Relaxed structures: ZrO2

In ZrO2, one Zr atom in 8 was replaced by Y, Hf or Ta. All runs used one cell of 24 atoms, in which the atoms and the lattice relaxed.

Y substituting for Zr in ZrO2 (P42/nmc), 1 in 8, spin-polarized, relaxed in r2SCAN (VASP):
{"group": "I-4m2", "cell": {"a": 7.288, "c": 10.426}, "sites": [["O", "8i", 0, 0.2264, 0.6496], ["O", "8i", 0, 0.247, 0.1526], ["O", "8i", 0, 0.2568, 0.4022], ["O", "8i", 0, 0.2705, 0.8904], ["Y", "2a", 0, 0, 0], ["Zr", "2b", 0, 0, 0.5], ["Zr", "4f", 0, 0.5, 0.0018], ["Zr", "8h", 0.2483, 0.2517, 0.75]]}

Hf substituting for Zr in ZrO2 (P42/nmc), 1 in 8, relaxed in r2SCAN (VASP):
{"group": "I-4m2", "cell": {"a": 7.196, "c": 10.438}, "sites": [["Hf", "2a", 0, 0, 0], ["O", "8i", 0, 0.2471, 0.9021], ["O", "8i", 0, 0.249, 0.4008], ["O", "8i", 0, 0.2504, 0.1507], ["O", "8i", 0, 0.2529, 0.651], ["Zr", "2b", 0, 0, 0.5], ["Zr", "4f", 0, 0.5, 0.5006], ["Zr", "8h", 0.2498, 0.2502, 0.25]]}

Hf substituting for Zr in ZrO2 (P42/nmc), 1 in 8, relaxed in PBEsol (VASP):
{"group": "I-4m2", "cell": {"a": 7.165, "c": 10.341}, "sites": [["Hf", "2a", 0, 0, 0], ["O", "8i", 0, 0.2478, 0.8996], ["O", "8i", 0, 0.2493, 0.3985], ["O", "8i", 0, 0.2498, 0.1484], ["O", "8i", 0, 0.2522, 0.6487], ["Zr", "2b", 0, 0, 0.5], ["Zr", "4f", 0, 0.5, 0.5006], ["Zr", "8h", 0.2498, 0.2502, 0.25]]}

Ta substituting for Zr in ZrO2 (P42/nmc), 1 in 8, spin-polarized, relaxed in r2SCAN (VASP):
{"group": "I-4m2", "cell": {"a": 7.205, "c": 10.395}, "sites": [["O", "8i", 0, 0.2404, 0.9033], ["O", "8i", 0, 0.2434, 0.3994], ["O", "8i", 0, 0.2629, 0.1498], ["O", "8i", 0, 0.2635, 0.6508], ["Ta", "2a", 0, 0, 0], ["Zr", "2b", 0, 0, 0.5], ["Zr", "4f", 0, 0.5, 0.0009], ["Zr", "8h", 0.2491, 0.2509, 0.25]]}

Ta substituting for Zr in ZrO2 (P42/nmc), 1 in 8, spin-polarized, relaxed in PBEsol (VASP):
{"group": "I-4m2", "cell": {"a": 7.174, "c": 10.277}, "sites": [["O", "8i", 0, 0.2382, 0.9007], ["O", "8i", 0, 0.2428, 0.3961], ["O", "8i", 0, 0.2605, 0.1461], ["O", "8i", 0, 0.2649, 0.6484], ["Ta", "2a", 0, 0, 0], ["Zr", "2b", 0, 0, 0.5], ["Zr", "4f", 0, 0.5, 0.0001], ["Zr", "8h", 0.2489, 0.2511, 0.25]]}
